Relaxed structures: La3Zn2Ga

Films of La3Zn2Ga with (100) faces were cut to different thicknesses. Each has the bulk's composition, and bare surfaces. Indices refer to the conventional cell of the ordered crystal (Cmmm). On the cubic axes of the simpler crystal in which Zn and Ga aren't told apart, (100) is of the type {110}. The in-plane lattice was held at the bulk's, and all atoms relaxed.

La3Zn2Ga (Cmmm), relaxed in r2SCAN+D3(BJ):
{"group": "Cmmm", "cell": {"a": 5.269, "b": 15.858, "c": 3.742}, "sites": [["Ga", "2c", 0, 0.5, 0.5], ["La", "2a", 0, 0, 0], ["La", "4i", 0, 0.3351, 0], ["Zn", "4j", 0, 0.1707, 0.5]]}

The (100) surface of La3Zn2Ga (Cmmm), 5.2 Å film, relaxed in r2SCAN:
12
Lattice="15.9815 0 0 0 3.7705 0 0 0 15.6131" pbc="T T F"
La 7.991 0 5.897
La 2.537 0 6.517
La 13.444 0 6.517
Zn 5.454 1.885 6.667
Zn 10.528 1.885 6.667
Ga 0 1.885 7.112
Ga 7.991 1.885 8.501
Zn 2.537 1.885 8.946
Zn 13.444 1.885 8.946
La 5.454 0 9.096
La 10.528 0 9.096
La 0 0 9.716

The (100) surface of La3Zn2Ga (Cmmm), 5.2 Å film, relaxed in PBEsol:
12
Lattice="15.6807 0 0 0 3.6987 0 0 0 15.6131" pbc="T T F"
La 7.84 0 5.964
La 2.526 0 6.498
La 13.155 0 6.498
Zn 5.327 1.849 6.712
Zn 10.354 1.849 6.712
Ga 0 1.849 7.099
Ga 7.84 1.849 8.514
Zn 2.514 1.849 8.902
Zn 13.167 1.849 8.902
La 5.315 0 9.115
La 10.366 0 9.115
La 0 0 9.649

The (100) surface of La3Zn2Ga (Cmmm), 5.2 Å film, relaxed in r2SCAN+D3(BJ):
12
Lattice="15.8596 0 0 0 3.7416 0 0 0 15.6131" pbc="T T F"
La 7.93 0 5.866
La 2.523 0 6.505
La 13.337 0 6.505
Zn 5.418 1.871 6.673
Zn 10.442 1.871 6.673
Ga 0 1.871 7.14
Ga 7.93 1.871 8.473
Zn 2.512 1.871 8.94
Zn 13.348 1.871 8.94
La 5.407 0 9.108
La 10.453 0 9.108
La 0 0 9.747

The (100) surface of La3Zn2Ga (Cmmm), 7.8 Å film, relaxed in r2SCAN:
18
Lattice="15.9815 0 0 0 3.7705 0 0 0 18.2263" pbc="T T F"
La 2.585 0 6.53
La 13.396 0 6.53
Ga 0 1.885 6.508
La 7.991 0 6.6
Zn 5.307 1.885 6.601
Zn 10.674 1.885 6.601
La 0 0 9.113
La 5.27 0 9.113
La 10.711 0 9.113
Zn 2.717 1.885 9.113
Ga 7.991 1.885 9.113
Zn 13.264 1.885 9.113
La 7.991 0 11.626
Zn 5.307 1.885 11.625
Zn 10.674 1.885 11.625
La 2.585 0 11.697
La 13.396 0 11.697
Ga 0 1.885 11.718

The (100) surface of La3Zn2Ga (Cmmm), 7.8 Å film, relaxed in PBEsol:
18
Lattice="15.6807 0 0 0 3.6987 0 0 0 18.2263" pbc="T T F"
Ga 0 1.849 6.55
La 2.563 0 6.57
La 7.84 0 6.621
La 13.117 0 6.57
Zn 5.216 1.849 6.624
Zn 10.465 1.849 6.624
La 0 0 9.113
La 5.18 0 9.113
La 10.501 0 9.113
Zn 2.65 1.849 9.113
Ga 7.84 1.849 9.113
Zn 13.03 1.849 9.113
La 7.84 0 11.605
Zn 5.216 1.849 11.603
Zn 10.465 1.849 11.603
La 2.563 0 11.656
La 13.117 0 11.656
Ga 0 1.849 11.676

The (100) surface of La3Zn2Ga (Cmmm), 7.8 Å film, relaxed in r2SCAN+D3(BJ):
18
Lattice="15.8596 0 0 0 3.7416 0 0 0 18.2263" pbc="T T F"
La 2.571 0 6.523
La 13.288 0 6.523
Ga 0 1.871 6.505
La 7.93 0 6.591
Zn 5.269 1.871 6.604
Zn 10.59 1.871 6.604
La 0 0 9.113
La 5.228 0 9.113
La 10.631 0 9.113
Zn 2.69 1.871 9.113
Ga 7.93 1.871 9.113
Zn 13.17 1.871 9.113
La 7.93 0 11.635
Zn 5.269 1.871 11.622
Zn 10.59 1.871 11.622
La 2.571 0 11.703
La 13.288 0 11.703
Ga 0 1.871 11.721

The (100) surface of La3Zn2Ga (Cmmm), 10.5 Å film, relaxed in r2SCAN:
24
Lattice="15.9815 0 0 0 3.7705 0 0 0 20.8394" pbc="T T F"
La 2.526 0 6.401
La 7.991 0 6.354
La 13.455 0 6.401
Ga 0 1.885 6.727
Zn 5.285 1.885 6.665
Zn 10.696 1.885 6.665
Ga 7.991 1.885 8.817
Zn 2.715 1.885 8.888
Zn 13.267 1.885 8.888
La 5.314 0 9.265
La 10.667 0 9.265
La 0 0 9.412
La 7.991 0 11.428
La 2.676 0 11.575
La 13.305 0 11.575
Ga 0 1.885 12.022
Zn 5.276 1.885 11.952
Zn 10.706 1.885 11.952
Ga 7.991 1.885 14.113
Zn 2.706 1.885 14.175
Zn 13.276 1.885 14.175
La 5.465 0 14.439
La 10.517 0 14.439
La 0 0 14.486

The (100) surface of La3Zn2Ga (Cmmm), 10.5 Å film, relaxed in PBEsol:
24
Lattice="15.6807 0 0 0 3.6987 0 0 0 20.8394" pbc="T T F"
La 2.524 0 6.435
La 7.84 0 6.378
La 13.156 0 6.435
Zn 5.201 1.849 6.742
Zn 10.479 1.849 6.742
Ga 0 1.849 6.799
Ga 7.84 1.849 8.815
Zn 2.639 1.849 8.884
Zn 13.042 1.849 8.884
La 5.212 0 9.304
La 10.469 0 9.304
La 0 0 9.437
La 7.84 0 11.403
La 2.629 0 11.535
La 13.052 0 11.535
Ga 0 1.849 12.025
Zn 5.202 1.849 11.955
Zn 10.479 1.849 11.955
Ga 7.84 1.849 14.041
Zn 2.639 1.849 14.097
Zn 13.041 1.849 14.097
La 5.316 0 14.405
La 10.365 0 14.405
La 0 0 14.462

The (100) surface of La3Zn2Ga (Cmmm), 10.5 Å film, relaxed in r2SCAN+D3(BJ):
24
Lattice="15.8596 0 0 0 3.7416 0 0 0 20.8394" pbc="T T F"
La 7.93 0 6.324
La 2.521 0 6.387
La 13.339 0 6.387
Zn 5.253 1.871 6.691
Zn 10.607 1.871 6.691
Ga 0 1.871 6.762
Ga 7.93 1.871 8.781
Zn 2.679 1.871 8.867
Zn 13.18 1.871 8.867
La 5.269 0 9.293
La 10.591 0 9.293
La 0 0 9.438
La 7.93 0 11.401
La 2.661 0 11.546
La 13.199 0 11.546
Zn 5.25 1.871 11.973
Zn 10.609 1.871 11.973
Ga 0 1.871 12.058
Zn 2.677 1.871 14.148
Ga 7.93 1.871 14.077
Zn 13.182 1.871 14.148
La 0 0 14.516
La 5.409 0 14.452
La 10.451 0 14.452
